Relaxed structures: BaBr2

In BaBr2, every Ba atom was replaced by Sr or Pb. Each began in the structure of BaBr2, and the atoms and the lattice relaxed within its symmetry.

BaBr2 (Fm-3m), relaxed in r2SCAN (VASP):
{"group": "Fm-3m", "cell": {"a": 7.721}, "sites": [["Ba", "4a", 0, 0, 0], ["Br", "8c", 0.25, 0.25, 0.25]]}

BaBr2 (Fm-3m), relaxed in PBEsol (VASP):
{"group": "Fm-3m", "cell": {"a": 7.596}, "sites": [["Ba", "4a", 0, 0, 0], ["Br", "8c", 0.25, 0.25, 0.25]]}

BaBr2 (Fm-3m), relaxed in LDA (GPAW):
{"group": "Fm-3m", "cell": {"a": 7.512}, "sites": [["Ba", "4a", 0, 0, 0], ["Br", "8c", 0.25, 0.25, 0.25]]}

BaBr2 (Fm-3m), relaxed in revPBE0 (VASP):
{"group": "Fm-3m", "cell": {"a": 7.809}, "sites": [["Ba", "4a", 0, 0, 0], ["Br", "8c", 0.25, 0.25, 0.25]]}

SrBr2 (Fm-3m), relaxed in LDA (GPAW):
{"group": "Fm-3m", "cell": {"a": 7.199}, "sites": [["Br", "8c", 0.25, 0.25, 0.25], ["Sr", "4a", 0, 0, 0]]}

SrBr2 (Fm-3m), relaxed in HSE06 (VASP):
{"group": "Fm-3m", "cell": {"a": 7.419}, "sites": [["Br", "8c", 0.25, 0.25, 0.25], ["Sr", "4a", 0, 0, 0]]}

SrBr2 (Fm-3m), relaxed in revPBE0 (VASP):
{"group": "Fm-3m", "cell": {"a": 7.499}, "sites": [["Br", "8c", 0.25, 0.25, 0.25], ["Sr", "4a", 0, 0, 0]]}

PbBr2 (Fm-3m), relaxed in r2SCAN (VASP):
{"group": "Fm-3m", "cell": {"a": 7.368}, "sites": [["Br", "8c", 0.25, 0.25, 0.25], ["Pb", "4a", 0, 0, 0]]}

PbBr2 (Fm-3m), relaxed in LDA (GPAW):
{"group": "Fm-3m", "cell": {"a": 7.172}, "sites": [["Br", "8c", 0.25, 0.25, 0.25], ["Pb", "4a", 0, 0, 0]]}

PbBr2 (Fm-3m), relaxed in HSE06 (VASP):
{"group": "Fm-3m", "cell": {"a": 7.371}, "sites": [["Br", "8c", 0.25, 0.25, 0.25], ["Pb", "4a", 0, 0, 0]]}

PbBr2 (Fm-3m), relaxed in revPBE0 (VASP):
{"group": "Fm-3m", "cell": {"a": 7.436}, "sites": [["Br", "8c", 0.25, 0.25, 0.25], ["Pb", "4a", 0, 0, 0]]}

SrBr2 (Fm-3m), held on the lattice of BaBr2, relaxed in r2SCAN (VASP):
{"group": "Fm-3m", "cell": {"a": 7.721}, "sites": [["Br", "8c", 0.25, 0.25, 0.25], ["Sr", "4a", 0, 0, 0]]}

SrBr2 (Fm-3m), held on the lattice of BaBr2, relaxed in PBEsol (VASP):
{"group": "Fm-3m", "cell": {"a": 7.596}, "sites": [["Br", "8c", 0.25, 0.25, 0.25], ["Sr", "4a", 0, 0, 0]]}

SrBr2 (Fm-3m), held on the lattice of BaBr2, relaxed in LDA (GPAW):
{"group": "Fm-3m", "cell": {"a": 7.512}, "sites": [["Br", "8c", 0.25, 0.25, 0.25], ["Sr", "4a", 0, 0, 0]]}

SrBr2 (Fm-3m), held on the lattice of BaBr2, relaxed in HSE06 (VASP):
{"group": "Fm-3m", "cell": {"a": 7.724}, "sites": [["Br", "8c", 0.25, 0.25, 0.25], ["Sr", "4a", 0, 0, 0]]}

SrBr2 (Fm-3m), held on the lattice of BaBr2, relaxed in revPBE0 (VASP):
{"group": "Fm-3m", "cell": {"a": 7.811}, "sites": [["Br", "8c", 0.25, 0.25, 0.25], ["Sr", "4a", 0, 0, 0]]}
